Sc5SeS4 (R-3m)

The starting structure is a calculated one from the Alexandria database (agm003655050).

The geometry is from r2SCAN (our DFT code, 500 eV cutoff) under symmetry constraints. Values from the hybrid HSE06 (our DFT code) and PBEsol (our DFT code) follow a separate relaxation.

Computing times, on virtual CPUs of a shared Intel Xeon server
Method | k-points | One run
r2SCAN (our DFT code) | 9×9×9 | 2.9 min on 1 CPU
PBEsol (our DFT code) | 9×9×9 | 95 s on 1 CPU
r2SCAN+D3(BJ)-ATM (our DFT code) | 9×9×9 | 2.1 min on 1 CPU
MS-PBEl (VASP) | 9×9×9 | not given
HSE06 (our DFT code) | 9×9×9 | 93 s on 16 CPUs
One run is the wall time to compute the 10-atom cell from scratch, at fixed geometry with those k-points, plus any analysis of its bands, orbitals and charges, which differs between methods.

The formation energy's elemental references include the S8 molecule. HSE06 tends to make a metal's bands too wide and its moments too large, so a GGA is often nearer to measurement. The density of states is a broadened average over interpolated bands, and can be 20% or more from the value at the Fermi level itself.

The crystal is trigonal (R-3m). Its primitive cell in POSCAR format:
Sc5SeS4
1.0
1.8582 3.2186 0
-1.8582 3.2186 0
0 -2.1457 15.2057
S Sc Se
4 5 1
Direct
0.098 0.098 0.294
0.902 0.902 0.706
0.3006 0.3006 0.9019
0.6994 0.6994 0.0981
0 0 0
0.2044 0.2044 0.6131
0.7956 0.7956 0.3869
0.3994 0.3994 0.1981
0.6006 0.6006 0.8019
0.5 0.5 0.5

Property | Method and value
Formation energy (eV/atom) | r2SCAN gives −2.083, HSE06 gives −1.976, PBEsol gives −1.954
Volume per atom (Å³) | r2SCAN gives 18.19, HSE06 gives 17.96, PBEsol gives 17.55
Bulk modulus (GPa) | r2SCAN gives 102, PBEsol gives 106
Density of states at E_F (states/eV per atom) | r2SCAN gives 0.56, HSE06 gives 0.47, PBEsol gives 0.55
Shear modulus (GPa) | r2SCAN gives 57, PBEsol gives 57
Debye temperature from elasticity (K) | r2SCAN gives 481, PBEsol gives 476

It has no band gap in r2SCAN, and the states at the Fermi level are mainly Sc d. It has none in HSE06 either.

At 0 K, PBEsol finds no imaginary vibration at the zone centre.